Relaxed structures: CaTi4P6O24

One point defect at a time was put into CaTi4P6O24: Ti vacancy (site 1 of 2); Ti interstitial. The perfect cell has 35 atoms. Its lattice was held, and the atoms relaxed.

CaTi4P6O24 (R-3), relaxed in PBEsol (VASP):
{"group": "R-3", "cell": {"a": 8.467, "c": 21.924}, "sites": [["Ca", "3a", 0, 0, 0], ["O", "18f", 0.0008, 0.1876, 0.1927], ["O", "18f", 0.0014, 0.8238, 0.0859], ["O", "18f", 0.0584, 0.8488, 0.6934], ["O", "18f", 0.0596, 0.8472, 0.4066], ["P", "18f", 0.0058, 0.7185, 0.7477], ["Ti", "6c", 0, 0, 0.1476], ["Ti", "6c", 0, 0, 0.3597]]}

A neutral Ti vacancy (site 1 of 2) in CaTi4P6O24 (R-3), 35-atom cell, spin-polarized, relaxed in PBEsol (VASP):
{"group": "R3", "cell": {"a": 8.467, "c": 21.924}, "sites": [["Ca", "3a", 0, 0, 0.0003], ["O", "9b", 0.0042, 0.8258, 0.0873], ["O", "9b", 0.0131, 0.8216, 0.8044], ["O", "9b", 0.0648, 0.8496, 0.6905], ["O", "9b", 0.0799, 0.8527, 0.4038], ["O", "9b", 0.1433, 0.3909, 0.9808], ["O", "9b", 0.1563, 0.4757, 0.8658], ["O", "9b", 0.1766, 0.4708, 0.5743], ["O", "9b", 0.1877, 0.4523, 0.259], ["P", "9b", 0.0089, 0.7197, 0.7455], ["P", "9b", 0.0403, 0.3633, 0.9214], ["Ti", "3a", 0, 0, 0.1529], ["Ti", "3a", 0, 0, 0.638], ["Ti", "3a", 0, 0, 0.8507]]}

A neutral Ti interstitial in CaTi4P6O24 (R-3), 35-atom cell, spin-polarized, relaxed in PBEsol (VASP):
{"group": "R-3", "cell": {"a": 8.467, "c": 21.924}, "sites": [["Ca", "3a", 0, 0, 0], ["O", "18f", 0.0001, 0.1916, 0.3082], ["O", "18f", 0.0032, 0.8133, 0.8093], ["O", "18f", 0.0121, 0.185, 0.9182], ["O", "18f", 0.0375, 0.8489, 0.4231], ["P", "18f", 0.0039, 0.2898, 0.2488], ["Ti", "3b", 0, 0, 0.5], ["Ti", "6c", 0, 0, 0.1441], ["Ti", "6c", 0, 0, 0.357]]}
